Relaxed structures: Cd4S3Te

In Cd4S3Te, every Cd atom was replaced by Mg, Mn or Hg. Each began in the structure of Cd4S3Te, and the atoms and the lattice relaxed within its symmetry.

Cd4S3Te (Cm), relaxed in vdW-DF-cx (SIESTA):
{"group": "Cm", "cell": {"a": 15.725, "b": 4.284, "c": 7.339, "beta": 117.48}, "sites": [["Cd", "2a", 0.0182, 0, 0.3718], ["Cd", "2a", 0.2344, 0, 0.9037], ["Cd", "2a", 0.2528, 0.5, 0.4081], ["Cd", "2a", 0.4968, 0, 0.8165], ["S", "2a", 0.1803, 0.5, 0.0119], ["S", "2a", 0.199, 0, 0.525], ["S", "2a", 0.438, 0.5, 0.6044], ["Te", "2a", 0.4346, 0, 0.1126]]}

Mg4S3Te (Cm), relaxed in r2SCAN (our DFT code):
{"group": "Cm", "cell": {"a": 15.179, "b": 4.17, "c": 7.186, "beta": 117.79}, "sites": [["Mg", "2a", 0.0008, 0.5, 0.1886], ["Mg", "2a", 0.2494, 0, 0.5891], ["Mg", "2a", 0.2668, 0.5, 0.0969], ["Mg", "2a", 0.4845, 0.5, 0.6282], ["S", "2a", 0.061, 0, 0.395], ["S", "2a", 0.3025, 0.5, 0.472], ["S", "2a", 0.3176, 0, 0.9851], ["Te", "2a", 0.0634, 0.5, 0.8911]]}

Mg4S3Te (Cm), relaxed in vdW-DF-cx (SIESTA):
{"group": "Cm", "cell": {"a": 15.237, "b": 4.225, "c": 7.24, "beta": 117.72}, "sites": [["Mg", "2a", 0.0019, 0.5, 0.1878], ["Mg", "2a", 0.2497, 0, 0.5917], ["Mg", "2a", 0.2678, 0.5, 0.0985], ["Mg", "2a", 0.4838, 0.5, 0.6279], ["S", "2a", 0.0606, 0, 0.3934], ["S", "2a", 0.3007, 0.5, 0.4721], ["S", "2a", 0.3178, 0, 0.9865], ["Te", "2a", 0.0636, 0.5, 0.8881]]}

Mn4S3Te (Cm), spin-polarized, not the ground state, relaxed in PBEsol (our DFT code):
{"group": "Cm", "cell": {"a": 14.889, "b": 3.993, "c": 6.981, "beta": 117.92}, "sites": [["Mn", "2a", 0.2512, 0, 0.9106], ["Mn", "2a", 0.2667, 0.5, 0.4358], ["Mn", "2a", 0.4818, 0.5, 0.3484], ["Mn", "2a", 0.4988, 0, 0.804], ["S", "2a", 0.0649, 0, 0.7309], ["S", "2a", 0.3031, 0.5, 0.1343], ["S", "2a", 0.3173, 0, 0.6508], ["Te", "2a", 0.0622, 0.5, 0.2312]]}

Mn4S3Te (Cm), spin-polarized, not the ground state, relaxed in vdW-DF-cx (SIESTA):
{"group": "Cm", "cell": {"a": 14.991, "b": 4.031, "c": 7.044, "beta": 117.69}, "sites": [["Mn", "2a", 0.0005, 0.5, 0.8078], ["Mn", "2a", 0.0197, 0, 0.3845], ["Mn", "2a", 0.2315, 0, 0.9005], ["Mn", "2a", 0.25, 0.5, 0.4075], ["S", "2a", 0.1817, 0.5, 0.016], ["S", "2a", 0.1988, 0, 0.5288], ["S", "2a", 0.4357, 0.5, 0.6014], ["Te", "2a", 0.4361, 0, 0.1075]]}

Hg4S3Te (Cm), relaxed in r2SCAN (our DFT code):
{"group": "Cm", "cell": {"a": 15.89, "b": 4.309, "c": 7.395, "beta": 117.22}, "sites": [["Hg", "2a", 0.0262, 0, 0.3627], ["Hg", "2a", 0.2335, 0, 0.9172], ["Hg", "2a", 0.2558, 0.5, 0.4079], ["Hg", "2a", 0.4866, 0, 0.8075], ["S", "2a", 0.1757, 0.5, 0.014], ["S", "2a", 0.2032, 0, 0.5361], ["S", "2a", 0.4397, 0.5, 0.5951], ["Te", "2a", 0.4332, 0, 0.1136]]}

Mn4S3Te (Cm), held on the lattice of Cd4S3Te, spin-polarized, relaxed in r2SCAN (our DFT code):
{"group": "Cm", "cell": {"a": 15.778, "b": 4.289, "c": 7.385, "beta": 117.76}, "sites": [["Mn", "2a", 0.2496, 0, 0.5862], ["Mn", "2a", 0.2649, 0.5, 0.0958], ["Mn", "2a", 0.4863, 0.5, 0.6286], ["Mn", "2a", 0.4982, 0, 0.1873], ["S", "2a", 0.0612, 0, 0.3953], ["S", "2a", 0.306, 0.5, 0.4742], ["S", "2a", 0.317, 0, 0.9856], ["Te", "2a", 0.0629, 0.5, 0.8929]]}

Mn4S3Te (Cm), held on the lattice of Cd4S3Te, spin-polarized, relaxed in PBEsol (our DFT code):
{"group": "Cm", "cell": {"a": 15.64, "b": 4.244, "c": 7.317, "beta": 117.78}, "sites": [["Mn", "2a", 0.25, 0, 0.5863], ["Mn", "2a", 0.2655, 0.5, 0.0966], ["Mn", "2a", 0.4858, 0.5, 0.6263], ["Mn", "2a", 0.4977, 0, 0.1885], ["S", "2a", 0.0614, 0, 0.3953], ["S", "2a", 0.306, 0.5, 0.4741], ["S", "2a", 0.3169, 0, 0.9855], ["Te", "2a", 0.0627, 0.5, 0.8933]]}

Mn4S3Te (Cm), held on the lattice of Cd4S3Te, spin-polarized, relaxed in vdW-DF-cx (SIESTA):
{"group": "Cm", "cell": {"a": 15.72, "b": 4.285, "c": 7.336, "beta": 117.47}, "sites": [["Mn", "2a", 0.2492, 0, 0.5862], ["Mn", "2a", 0.266, 0.5, 0.0974], ["Mn", "2a", 0.4854, 0.5, 0.6262], ["Mn", "2a", 0.4975, 0, 0.1882], ["S", "2a", 0.0614, 0, 0.3941], ["S", "2a", 0.3057, 0.5, 0.4752], ["S", "2a", 0.3171, 0, 0.986], ["Te", "2a", 0.0636, 0.5, 0.8927]]}
